Relaxed structures: NiGe

Biaxial strain was applied to NiGe in the (010) plane. Positive strain is tensile. The atoms and the rest of the lattice relaxed, so that the only stress is the imposed one.

NiGe (Pnma), +1% biaxial strain in the (010) plane, relaxed in PBE (Quantum ESPRESSO):
{"group": "Pnma", "cell": {"a": 5.445, "b": 3.443, "c": 5.896}, "sites": [["Ge", "4c", 0.1907, 0.25, 0.4151], ["Ni", "4c", 0.0048, 0.25, 0.8093]]}

NiGe (Pnma), +2% biaxial strain in the (010) plane, relaxed in PBE (Quantum ESPRESSO):
{"group": "Pnma", "cell": {"a": 5.498, "b": 3.387, "c": 5.955}, "sites": [["Ge", "4c", 0.1913, 0.25, 0.4183], ["Ni", "4c", 0.0039, 0.25, 0.8092]]}

NiGe (Pnma), +2% biaxial strain in the (010) plane, other dimensions held, relaxed in PBE (Quantum ESPRESSO):
{"group": "Pnma", "cell": {"a": 5.498, "b": 3.485, "c": 5.955}, "sites": [["Ge", "4c", 0.1927, 0.25, 0.4147], ["Ni", "4c", 0.0034, 0.25, 0.8077]]}
